Magnetic moments of Ag4VOsO6 (C2)

The starting structure is that of Li4RuCoO6 (C2), with Co replaced by V, Li replaced by Ag, and Ru replaced by Os.

VASP relaxed the atoms and the lattice in PBE+U, with PBE PAW potentials (O, V_pv, Ag, Os), a 520 eV cutoff, Gaussian smearing of 0.05 eV, U = 3.25 eV on V d and 5×5×4 k-points along the computed cell's own vectors. r2SCAN was run once at that geometry, with no U, from the same starting spins. The spins are collinear and spin–orbit coupling is left out, so no moment has an orbital part. An atom's moment is the part within a sphere round it, so the atoms' moments needn't add up to the cell's. In a test, such moments on V to Ni lay typically 0.2 to 0.4 μB from measured ordered moments. In a test, a search of spin orders like the one below ended with antiparallel spins for three in four known antiferromagnets, and with parallel ones for seven in eight ferromagnets.

Computing times, on virtual CPUs of a shared server
Method | k-points | Work | Runs | Total CPU time
PBE+U (VASP) | 5×5×4 | 1 cell of 12 atoms, relaxed | 12 | 4.6 h
r2SCAN (VASP) | 5×5×4 | 1 cell of 12 atoms, fixed geometry | 1 | 2.7 h
A total includes any relaxation, mostly from another method's geometry, and further runs for band edges, spin states, other properties or references, whose cells and meshes can differ.

The atoms moved far, or the cell changed much in shape, as it relaxed. So its bonds may not be those of the starting structure. In a metal, r2SCAN tends to overstate moments. The PBE+U formation energy is against the pure elements, each relaxed by the same method but with no U on V. It includes the fitted corrections of Wang et al. (2021) that the Materials Project uses: −0.687 eV for each O and −1.700 eV for each V. In a test on known compounds, such values lay typically 0.05 eV per atom from measured enthalpies, and over 0.18 in one case of ten. It doesn't show whether the crystal is stable against other compounds.

Property | Method and value
Net spin moment of the 12-atom cell | PBE+U gives 3.94 μB, r2SCAN gives 4.15 μB
Formation energy | PBE+U gives −1.061 eV/atom
Volume | PBE+U gives 14.12 Å³ per atom

In PBE+U the state given has parallel spins, and no gap or one of under 0.1 eV. Its spins started with sizes of 3 μB on V and 1 μB on Os. The crystal was first relaxed from a start with parallel spins, and two other patterns of signs were then tried at that geometry. The first state is the one given. The nearest other had antiparallel spins that cancel, and lay 5 meV per atom of Os or V above it. So small a difference leaves the true order open. The relaxation kept the symmetry of the atoms and their starting spins. Any distortions of under 0.02 Å were then averaged out.

The crystal is monoclinic, C2 (No. 5), with a = 5.537 Å, b = 9.517 Å, c = 6.685 Å, β = 105.9°. These and the sites are of the conventional cell, and the computed one has 12 atoms.

Element | Site | Position | Spin moment in PBE+U (μB) | Spin moment in r2SCAN (μB)
O | 4c | 0.0404, 0.6702, 0.3250 | 0.05 | 0.06
O | 4c | 0.1275, 0.9685, 0.3272 | 0.06 | 0.07
O | 4c | 0.1493, 0.3630, 0.3277 | 0.03 | 0.04
V | 2b | 0, 0.4962, 1/2 | 1.89 | 1.67
Ag | 2a | 0, 0.3441, 0 | 0.02 | 0.02
Ag | 2a | 0, 0.6707, 0 | 0.02 | 0.01
Ag | 2a | 0, 0.9857, 0 | 0.02 | 0.01
Ag | 2b | 0, 0.1683, 1/2 | 0.05 | 0.04
Os | 2b | 0, 0.8317, 1/2 | 1.42 | 1.83